Relaxed structures: FeCo3

Films of FeCo3 with (111) faces were cut to different thicknesses. Each has the bulk's composition, and bare surfaces. The in-plane lattice was held at the bulk's, and all atoms relaxed.

FeCo3 (Pm-3m), spin-polarized, relaxed in r2SCAN (VASP):
{"group": "Pm-3m", "cell": {"a": 3.535}, "sites": [["Co", "3c", 0, 0.5, 0.5], ["Fe", "1a", 0, 0, 0]]}

The (111) surface of FeCo3 (Pm-3m), 4.0 Å film, spin-polarized, relaxed in r2SCAN (VASP):
8
Lattice="4.9997 0 0 -2.4999 4.3299 0 0 0 15.0111" pbc="T T F"
Fe 2.5 1.443 6.253
Co 0 1.455 6.571
Co -1.24 3.602 6.571
Co 1.24 3.602 6.571
Co 1.26 0.728 8.44
Co 3.74 0.728 8.44
Co 2.5 2.875 8.44
Fe 0 2.887 8.758

The (111) surface of FeCo3 (Pm-3m), 6.0 Å film, spin-polarized, relaxed in r2SCAN (VASP):
12
Lattice="4.9997 0 0 -2.4999 4.3299 0 0 0 17.0221" pbc="T T F"
Co 0 1.437 6.517
Fe 2.5 1.443 6.505
Co -1.256 3.612 6.517
Co 1.256 3.612 6.517
Co 1.25 0.722 8.511
Co 3.75 0.722 8.511
Fe 0 2.887 8.511
Co 2.5 2.887 8.511
Fe 0 0 10.517
Co 2.5 0.007 10.505
Co 1.256 2.162 10.505
Co 3.744 2.162 10.505

The (111) surface of FeCo3 (Pm-3m), 8.0 Å film, spin-polarized, relaxed in r2SCAN (VASP):
16
Lattice="4.9997 0 0 -2.4999 4.3299 0 0 0 19.0332" pbc="T T F"
Fe 2.5 1.443 6.43
Co 0 1.437 6.491
Co -1.256 3.612 6.491
Co 1.256 3.612 6.491
Co 1.26 0.727 8.483
Co 3.74 0.727 8.483
Co 2.5 2.875 8.483
Fe 0 2.887 8.556
Fe 0 0 10.478
Co 2.5 0.011 10.55
Co 1.26 2.159 10.55
Co 3.74 2.159 10.55
Co 0 1.45 12.543
Co -1.244 3.605 12.543
Co 1.244 3.605 12.543
Fe 2.5 1.443 12.603
